Computed properties of BaRuFeS6 (P-6m2)

This crystal was modelled from SrRuFeO6 (P312) by replacing Sr by Ba, then replacing O by S.

How was it computed?
We optimised the atoms and lattice with plane-wave PBEsol in our DFT code, keeping the symmetry. For comparison we relaxed it with r2SCAN (our DFT code).

Computing times, on virtual CPUs of a shared AMD EPYC server
Method | k-points | One run
PBEsol (our DFT code) | 6×6×5 | 34 s on 1 CPU
r2SCAN (our DFT code) | 6×6×5 | 27 s on 1 CPU
rMS-RPBEl (VASP) | 6×6×5 | not given
HSE06 (our DFT code) | 6×6×5 | 2.3 min on 4 CPUs
HSE06 (VASP) | 6×6×6 | not given
PBEsol+DMFT (w2dynamics) | 6×6×6 | not given
One run is the wall time to compute the 9-atom cell from scratch, at fixed geometry with those k-points, plus any analysis of its bands, orbitals and charges, which differs between methods. HSE06 (VASP) takes its exact exchange from every second k-point along each axis. DMFT's k-points and times are for primitive cells, which can have fewer atoms, and one run covers its bands and all the iterations of its loop.

A machine-learned potential finds that this structure, once disturbed, distorts and gains at least 17 meV per atom. The properties listed below are for a state with no moment on Fe. The formation energy's elemental references include the S8 molecule. The density of states is a broadened average over interpolated bands, and can be 20% or more from the value at the Fermi level itself.

Where are the atoms?
The crystal is hexagonal (P-6m2). Its primitive cell in JSON:
{"lattice_angstrom": [[6.0084, 0.0, 0.0], [-3.0042, 5.2034, 0.0], [0.0, 0.0, 6.2361]], "species": ["S", "S", "S", "S", "S", "S", "Fe", "Ba", "Ru"], "fractional": [[0.4945, 0.989, 0.7283], [0.011, 0.5055, 0.7283], [0.4945, 0.5055, 0.7283], [0.011, 0.5055, 0.2717], [0.4945, 0.989, 0.2717], [0.4945, 0.5055, 0.2717], [0.3333, 0.6667, 0.5], [0.0, 0.0, 0.0], [0.6667, 0.3333, 0.5]]}

What does the calculation predict?
Property | PBEsol | r2SCAN
Formation energy (eV/atom) | −0.661 | −0.656
Volume per atom (Å³) | 21.66 | 22.63
Density of states at E_F (states/eV per atom) | 0.34 | 0.27
Highest phonon at Γ (cm⁻¹) | 432 | 421

It has no band gap in PBEsol, and the states at the Fermi level are mainly S p and Fe d. Local-orbital LDA in the program SIESTA disagrees on the formation energy, giving −0.935 eV/atom. rMS-RPBEl in the program VASP disagrees on the formation energy, giving −0.461 eV/atom. Dynamical mean-field theory (PBEsol+DMFT in w2dynamics; U = 7.2 eV and J = 0.82 eV on Fe d; U = 4.8 eV and J = 0.62 eV on Ru d; a static U of 3 eV on S p) describes the paramagnet at 600 K. Such results depend on U and J, and some true Mott insulators stay metals. The paramagnet is a Fermi liquid. It has a mass enhancement of 1.2 and no large unscreened d moment.

What is known of its stability?
At 0 K, PBEsol finds almost no stiffness against one strain, though the hybrid HSE06 in our DFT code finds no imaginary vibration at the zone centre.